Relaxed structures: HfSnO4

A uniaxial stress strained HfSnO4 along [100]. Positive strain is tensile. Indices refer to the conventional cell of the ordered crystal (Cmmm). On the tetragonal axes of the simpler crystal in which Sn and Hf aren't told apart, [100] is of the type <110>. The atoms and the rest of the lattice relaxed, so that the only stress is the imposed one.

HfSnO4 (Cmmm), -2.4% uniaxial strain along [100], relaxed in PBEsol (VASP):
{"group": "Cmmm", "cell": {"a": 6.611, "b": 6.811, "c": 3.228}, "sites": [["Hf", "2a", 0, 0, 0], ["O", "4h", 0.1934, 0, 0.5], ["O", "4i", 0, 0.3047, 0], ["Sn", "2c", 0, 0.5, 0.5]]}

HfSnO4 (Cmmm), -1.2% uniaxial strain along [100], relaxed in PBEsol (VASP):
{"group": "Cmmm", "cell": {"a": 6.692, "b": 6.818, "c": 3.21}, "sites": [["Hf", "2a", 0, 0, 0], ["O", "4h", 0.1938, 0, 0.5], ["O", "4i", 0, 0.3047, 0], ["Sn", "2c", 0, 0.5, 0.5]]}

HfSnO4 (Cmmm), +1.2% uniaxial strain along [100], relaxed in PBEsol (VASP):
{"group": "Cmmm", "cell": {"a": 6.831, "b": 6.855, "c": 3.18}, "sites": [["Hf", "2a", 0, 0, 0], ["O", "4g", 0.1952, 0.5, 0], ["O", "4j", 0, 0.194, 0.5], ["Sn", "2c", 0, 0.5, 0.5]]}

HfSnO4 (Cmmm), +2.4% uniaxial strain along [100], relaxed in PBEsol (VASP) (doubtful):
{"group": "Cmmm", "cell": {"a": 6.837, "b": 6.936, "c": 3.168}, "sites": [["Hf", "2a", 0, 0, 0], ["O", "4g", 0.195, 0.5, 0], ["O", "4j", 0, 0.1938, 0.5], ["Sn", "2c", 0, 0.5, 0.5]]}

HfSnO4 (Cmmm), +2.4% uniaxial strain along [100], other dimensions held, relaxed in PBEsol (VASP):
{"group": "Cmmm", "cell": {"a": 6.825, "b": 6.936, "c": 3.195}, "sites": [["Hf", "2a", 0, 0, 0], ["O", "4g", 0.1946, 0.5, 0], ["O", "4j", 0, 0.1932, 0.5], ["Sn", "2c", 0, 0.5, 0.5]]}
